FeNiAl12 (Amm2)

The starting structure is that of MnFeAl12 (Amm2), with Mn replaced by Ni.

Method
VASP relaxed the atoms and the lattice in PBE, with PBE PAW potentials (Al, Fe_pv, Ni_pv), a 520 eV cutoff, Gaussian smearing of 0.1 eV and 3×6×6 k-points along the computed cell's own vectors. The spins are collinear and spin–orbit coupling is left out, so no moment has an orbital part. An atom's moment is the part within a sphere round it, so the atoms' moments needn't add up to the cell's.

Computing times, on virtual CPUs of a shared server
Method | k-points | Work | Runs | Total CPU time
PBE (VASP) | 3×6×6 | 1 cell of 14 atoms, relaxed | 8 | 3 h
A total includes any relaxation, mostly from another method's geometry, and further runs for band edges, spin states, other properties or references, whose cells and meshes can differ.

The PBE formation energy is against the pure elements, each relaxed by the same method, and has no fitted corrections. In a test on known compounds, such values lay typically 0.05 eV per atom from measured enthalpies, and over 0.18 in one case of ten. It doesn't show whether the crystal is stable against other compounds.

Structure
The crystal is orthorhombic (Amm2). Its 14-atom cell in POSCAR format:
FeNiAl12
1.0
8.7714 0 0
0 3.7458 3.2429
0 -3.7458 3.2429
Al Fe Ni
12 1 1
Direct
0 0.9725 0.6122
0.5 0.3876 0.0237
0.5 0.0237 0.3876
0 0.6122 0.9725
0.2476 0.6793 0.3206
0.7524 0.6793 0.3206
0.2476 0.3206 0.6793
0.7524 0.3206 0.6793
0.1504 0.1482 0.1482
0.3491 0.8569 0.8569
0.8496 0.1482 0.1482
0.6509 0.8569 0.8569
0 0.461 0.461
0.5 0.533 0.533

Spin moments in μB, in the same order of atoms:
PBE: 0.00 0.00 0.00 0.00 0.00 0.00 0.00 0.00 0.00 0.00 0.00 0.00 0.00 0.00

Results
Property | Method and value
Net spin moment of the 14-atom cell | PBE gives 0.00 μB
Formation energy | PBE gives −0.166 eV/atom
Volume | PBE gives 15.22 Å³ per atom

In PBE the state given has no atom with a moment of 0.1 μB or more, and no gap or one of under 0.1 eV. Its spins started with sizes of 3 μB on Fe and 1.5 μB on Ni. The crystal was first relaxed from a start with parallel spins, and two other patterns of signs were then tried at that geometry. Both ended with much the same moments as the first. An order that wasn't tried may lie lower. The relaxation kept the symmetry of the atoms and their starting spins. Any distortions of under 0.02 Å were then averaged out.